Relaxed structures: Te

The crystal structure of Te at 4 GPa was changed from Pm-3m to Pmc21, C2/m, P3121 or P3221. The composition was held, and the atoms and the lattice relaxed at 4 GPa within each structure's symmetry.

Te (Pm-3m), at 4 GPa, relaxed in AM05 (VASP):
{"group": "Pm-3m", "cell": {"a": 3.089}, "sites": [["Te", "1a", 0, 0, 0]]}

Te (Pbam), at 4 GPa, relaxed in PBEsol (GPAW):
{"group": "Pbam", "cell": {"a": 4.37, "b": 8.741, "c": 3.063}, "sites": [["Te", "4h", 0.2499, 0.875, 0.5]]}

Te (Pbam), at 4 GPa, relaxed in AM05 (VASP):
{"group": "Pbam", "cell": {"a": 4.384, "b": 8.77, "c": 3.07}, "sites": [["Te", "4h", 0.2497, 0.875, 0.5]]}

Te (Pbam), at 4 GPa, relaxed in r2SCAN (VASP):
{"group": "Pbam", "cell": {"a": 4.423, "b": 8.857, "c": 3.106}, "sites": [["Te", "4h", 0.2478, 0.375, 0.5]]}

Te (C2/m), at 4 GPa, relaxed in PBEsol (GPAW):
{"group": "C2/m", "cell": {"a": 3.93, "b": 4.746, "c": 3.082, "beta": 108.38}, "sites": [["Te", "2a", 0, 0, 0]]}

Te (C2/m), at 4 GPa, relaxed in AM05 (VASP):
{"group": "C2/m", "cell": {"a": 3.937, "b": 4.757, "c": 3.089, "beta": 108.36}, "sites": [["Te", "2a", 0, 0, 0]]}

Te (C2/m), at 4 GPa, relaxed in r2SCAN (VASP):
{"group": "C2/m", "cell": {"a": 4.109, "b": 4.699, "c": 3.124, "beta": 101.46}, "sites": [["Te", "2a", 0, 0, 0]]}

Te (P3121), at 4 GPa, relaxed in PBEsol (GPAW):
{"group": "P3_121", "cell": {"a": 4.116, "c": 5.947}, "sites": [["Te", "3a", 0, 0.2988, "2/3"]]}

Te (P3121), at 4 GPa, relaxed in AM05 (VASP):
{"group": "P3_121", "cell": {"a": 4.136, "c": 5.961}, "sites": [["Te", "3a", 0, 0.2964, "2/3"]]}

Te (P3121), at 4 GPa, relaxed in r2SCAN (VASP):
{"group": "P3_121", "cell": {"a": 4.25, "c": 5.958}, "sites": [["Te", "3a", 0, 0.2823, "2/3"]]}

Te (P3221), at 4 GPa, relaxed in PBEsol (GPAW):
{"group": "P3_221", "cell": {"a": 4.116, "c": 5.946}, "sites": [["Te", "3a", 0, 0.2985, "1/3"]]}

Te (P3221), at 4 GPa, relaxed in AM05 (VASP):
{"group": "P3_221", "cell": {"a": 4.135, "c": 5.962}, "sites": [["Te", "3a", 0, 0.2963, "1/3"]]}

Te (P3221), at 4 GPa, relaxed in r2SCAN (VASP):
{"group": "P3_221", "cell": {"a": 4.25, "c": 5.958}, "sites": [["Te", "3a", 0, 0.2823, "1/3"]]}
